Tetragonal Sr8Pd5Au from first principles

The starting structure is a calculated one from the Alexandria database (agm006105327).

Method
The geometry is from r2SCAN (our DFT code, 500 eV cutoff) under symmetry constraints. Values from PBEsol (our DFT code), the machine-learned potential PET-MAD-S 1.6 and the hybrid HSE06 (our DFT code) follow a separate relaxation.

Computing times, on virtual CPUs of a shared AMD EPYC server
Method | k-points | One run
r2SCAN (our DFT code) | 5×5×5 | 2.5 min on 1 CPU
r2SCAN (VASP) | 5×5×5 | not given
PBEsol (our DFT code) | 5×5×5 | 90 s on 1 CPU
TASK (VASP) | 5×5×5 | not given
r2SCAN+SOC (our DFT code) | 5×5×5 | 2.3 min on 4 CPUs
HSE06 (our DFT code) | 5×5×5 | 2.3 min on 12 CPUs
PET-MAD-S 1.6 | n/a | under 1 s on 1 CPU
One run is the wall time to compute the 14-atom cell from scratch, at fixed geometry with those k-points, plus any analysis of its bands, orbitals and charges, which differs between methods.

HSE06 tends to make a metal's bands too wide and its moments too large, so a GGA is often nearer to measurement. The density of states is a broadened average over interpolated bands, and can be 20% or more from the value at the Fermi level itself.

Structure
The crystal is tetragonal (I-4). Its primitive cell in fractional coordinates:
a, b, c = 8.153, 8.153, 8.153 Å; α, β, γ = 109.31°, 109.31°, 109.8°
Sr 0.126 0.3752 0.377
Sr 0.251 0.874 0.2492
Sr 0.9983 0.749 0.623
Sr 0.6248 0.0017 0.7508
Sr 0.7557 0.8687 0.2479
Sr 0.4922 0.2443 0.1129
Sr 0.6208 0.5078 0.7521
Sr 0.1313 0.3792 0.8871
Pd 0 0 0
Pd 0.5029 0.6239 0.3764
Pd 0.8735 0.4971 0.121
Pd 0.2475 0.1265 0.6236
Pd 0.3761 0.7525 0.879
Au 0.75 0.25 0.5

Properties
Property | r2SCAN | PBEsol | PET-MAD-S 1.6 | HSE06
Formation energy (eV/atom) | −0.548 | −0.481 | −0.541 | −0.592
Bulk modulus (GPa) | n/a | 36 | 36 | n/a
Density of states within 0.4 eV of E_F (states/eV per atom) | 0.43 | 0.43 | n/a | 0.40
Shear modulus (GPa) | n/a | 15 | 15 | n/a

Stability
At 0 K, PBEsol finds no imaginary vibration at the zone centre.